Relaxed structures: Ti2GaC

Biaxial strain was applied to Ti2GaC in the (11-20) plane. Positive strain is tensile. The atoms and the rest of the lattice relaxed, so that the only stress is the imposed one.

Ti2GaC (P63/mmc), -3% biaxial strain in the (11-20) plane, relaxed in r2SCAN (VASP):
{"group": "Cmcm", "cell": {"a": 3.118, "b": 5.16, "c": 12.96}, "sites": [["C", "4a", 0, 0, 0], ["Ga", "4c", 0, 0.3241, 0.75], ["Ti", "8f", 0, 0.3347, 0.0876]]}

Ti2GaC (P63/mmc), -3% biaxial strain in the (11-20) plane, relaxed in PBEsol (GPAW):
{"group": "Cmcm", "cell": {"a": 3.095, "b": 5.119, "c": 12.909}, "sites": [["C", "4a", 0, 0, 0], ["Ga", "4c", 0, 0.3234, 0.75], ["Ti", "8f", 0, 0.3353, 0.0873]]}

Ti2GaC (P63/mmc), -1.5% biaxial strain in the (11-20) plane, relaxed in r2SCAN (VASP):
{"group": "Cmcm", "cell": {"a": 3.093, "b": 5.239, "c": 13.161}, "sites": [["C", "4a", 0, 0, 0], ["Ga", "4c", 0, 0.3296, 0.75], ["Ti", "8f", 0, 0.3339, 0.0866]]}

Ti2GaC (P63/mmc), -1.5% biaxial strain in the (11-20) plane, relaxed in PBEsol (GPAW):
{"group": "Cmcm", "cell": {"a": 3.069, "b": 5.199, "c": 13.109}, "sites": [["C", "4a", 0, 0, 0], ["Ga", "4c", 0, 0.3291, 0.75], ["Ti", "8f", 0, 0.3342, 0.0863]]}

Ti2GaC (P63/mmc), +1.5% biaxial strain in the (11-20) plane, relaxed in r2SCAN (VASP):
{"group": "Cmcm", "cell": {"a": 3.053, "b": 5.399, "c": 13.561}, "sites": [["C", "4a", 0, 0, 0], ["Ga", "4c", 0, 0.337, 0.25], ["Ti", "8f", 0, 0.3329, 0.5847]]}

Ti2GaC (P63/mmc), +1.5% biaxial strain in the (11-20) plane, relaxed in PBEsol (GPAW):
{"group": "Cmcm", "cell": {"a": 3.029, "b": 5.357, "c": 13.508}, "sites": [["C", "4a", 0, 0, 0], ["Ga", "4c", 0, 0.3364, 0.25], ["Ti", "8f", 0, 0.3327, 0.5845]]}

Ti2GaC (P63/mmc), +3% biaxial strain in the (11-20) plane, relaxed in r2SCAN (VASP):
{"group": "Cmcm", "cell": {"a": 3.037, "b": 5.479, "c": 13.762}, "sites": [["C", "4a", 0, 0, 0], ["Ga", "4c", 0, 0.3375, 0.25], ["Ti", "8f", 0, 0.3329, 0.5838]]}

Ti2GaC (P63/mmc), +3% biaxial strain in the (11-20) plane, relaxed in PBEsol (GPAW):
{"group": "Cmcm", "cell": {"a": 3.012, "b": 5.436, "c": 13.708}, "sites": [["C", "4a", 0, 0, 0], ["Ga", "4c", 0, 0.3383, 0.25], ["Ti", "8f", 0, 0.3324, 0.5835]]}

Ti2GaC (P63/mmc), +3% biaxial strain in the (11-20) plane, other dimensions held, relaxed in r2SCAN (VASP):
{"group": "Cmcm", "cell": {"a": 3.071, "b": 5.479, "c": 13.762}, "sites": [["C", "4a", 0, 0, 0], ["Ga", "4c", 0, 0.3358, 0.25], ["Ti", "8f", 0, 0.3331, 0.5835]]}

Ti2GaC (P63/mmc), +3% biaxial strain in the (11-20) plane, other dimensions held, relaxed in PBEsol (GPAW):
{"group": "Cmcm", "cell": {"a": 3.047, "b": 5.436, "c": 13.708}, "sites": [["C", "4a", 0, 0, 0], ["Ga", "4c", 0, 0.3367, 0.25], ["Ti", "8f", 0, 0.3327, 0.5832]]}
